Relaxed structures: YFePd6

In YFePd6, one Y atom in 4 was replaced by Sr or La. All runs used one cell of 32 atoms, in which the atoms and the lattice relaxed.

YFePd6 (P4/mmm), spin-polarized, relaxed in r2SCAN:
{"group": "P4/mmm", "cell": {"a": 3.999, "c": 7.908}, "sites": [["Fe", "1b", 0, 0, 0.5], ["Pd", "1c", 0.5, 0.5, 0], ["Pd", "1d", 0.5, 0.5, 0.5], ["Pd", "4i", 0, 0.5, 0.2685], ["Y", "1a", 0, 0, 0]]}

YFePd6 (P4/mmm), spin-polarized, relaxed in PBEsol:
{"group": "P4/mmm", "cell": {"a": 3.956, "c": 7.861}, "sites": [["Fe", "1b", 0, 0, 0.5], ["Pd", "1c", 0.5, 0.5, 0], ["Pd", "1d", 0.5, 0.5, 0.5], ["Pd", "4i", 0, 0.5, 0.268], ["Y", "1a", 0, 0, 0]]}

YFePd6 (P4/mmm), spin-polarized, relaxed in HSE06:
{"group": "P4/mmm", "cell": {"a": 4.011, "c": 7.901}, "sites": [["Fe", "1b", 0, 0, 0.5], ["Pd", "1c", 0.5, 0.5, 0], ["Pd", "1d", 0.5, 0.5, 0.5], ["Pd", "4i", 0, 0.5, 0.2674], ["Y", "1a", 0, 0, 0]]}

Sr substituting for Y in YFePd6 (P4/mmm), 1 in 4, spin-polarized, relaxed in r2SCAN:
{"group": "I4/mmm", "cell": {"a": 8.031, "c": 15.853}, "sites": [["Fe", "4d", 0, 0.5, 0.25], ["Fe", "4e", 0, 0, 0.2492], ["Pd", "8f", 0.25, 0.25, 0.25], ["Pd", "8h", 0.2457, 0.2457, 0.5], ["Pd", "16n", 0, 0.2489, 0.3652], ["Pd", "16n", 0, 0.2549, 0.1367], ["Sr", "2a", 0, 0, 0], ["Y", "2b", 0, 0, 0.5], ["Y", "4c", 0, 0.5, 0]]}

Sr substituting for Y in YFePd6 (P4/mmm), 1 in 4, spin-polarized, relaxed in PBEsol:
{"group": "I4/mmm", "cell": {"a": 7.935, "c": 15.773}, "sites": [["Fe", "4d", 0, 0.5, 0.25], ["Fe", "4e", 0, 0, 0.2492], ["Pd", "8f", 0.25, 0.25, 0.25], ["Pd", "8h", 0.2462, 0.2462, 0.5], ["Pd", "16n", 0, 0.249, 0.3656], ["Pd", "16n", 0, 0.2541, 0.1361], ["Sr", "2a", 0, 0, 0], ["Y", "2b", 0, 0, 0.5], ["Y", "4c", 0, 0.5, 0]]}

Sr substituting for Y in YFePd6 (P4/mmm), 1 in 4, spin-polarized, relaxed in HSE06:
{"group": "I4/mmm", "cell": {"a": 8.064, "c": 15.822}, "sites": [["Fe", "4d", 0, 0.5, 0.25], ["Fe", "4e", 0, 0, 0.2498], ["Pd", "8f", 0.25, 0.25, 0.25], ["Pd", "8h", 0.2455, 0.2455, 0.5], ["Pd", "16n", 0, 0.2488, 0.3658], ["Pd", "16n", 0, 0.2554, 0.1363], ["Sr", "2a", 0, 0, 0], ["Y", "2b", 0, 0, 0.5], ["Y", "4c", 0, 0.5, 0]]}

La substituting for Y in YFePd6 (P4/mmm), 1 in 4, spin-polarized, relaxed in r2SCAN:
{"group": "I4/mmm", "cell": {"a": 8.038, "c": 15.833}, "sites": [["Fe", "4d", 0, 0.5, 0.25], ["Fe", "4e", 0, 0, 0.2504], ["La", "2a", 0, 0, 0], ["Pd", "8f", 0.25, 0.25, 0.25], ["Pd", "8h", 0.2471, 0.2471, 0.5], ["Pd", "16n", 0, 0.2495, 0.3654], ["Pd", "16n", 0, 0.2533, 0.1358], ["Y", "2b", 0, 0, 0.5], ["Y", "4c", 0, 0.5, 0]]}

La substituting for Y in YFePd6 (P4/mmm), 1 in 4, spin-polarized, relaxed in PBEsol:
{"group": "I4/mmm", "cell": {"a": 7.949, "c": 15.737}, "sites": [["Fe", "4d", 0, 0.5, 0.25], ["Fe", "4e", 0, 0, 0.2502], ["La", "2a", 0, 0, 0], ["Pd", "8f", 0.25, 0.25, 0.25], ["Pd", "8h", 0.2475, 0.2475, 0.5], ["Pd", "16n", 0, 0.2494, 0.3657], ["Pd", "16n", 0, 0.2527, 0.1352], ["Y", "2b", 0, 0, 0.5], ["Y", "4c", 0, 0.5, 0]]}

La substituting for Y in YFePd6 (P4/mmm), 1 in 4, spin-polarized, relaxed in HSE06:
{"group": "I4/mmm", "cell": {"a": 8.058, "c": 15.832}, "sites": [["Fe", "4d", 0, 0.5, 0.25], ["Fe", "4e", 0, 0, 0.2511], ["La", "2a", 0, 0, 0], ["Pd", "8f", 0.25, 0.25, 0.25], ["Pd", "8h", 0.2471, 0.2471, 0.5], ["Pd", "16n", 0, 0.2498, 0.366], ["Pd", "16n", 0, 0.2531, 0.1351], ["Y", "2b", 0, 0, 0.5], ["Y", "4c", 0, 0.5, 0]]}
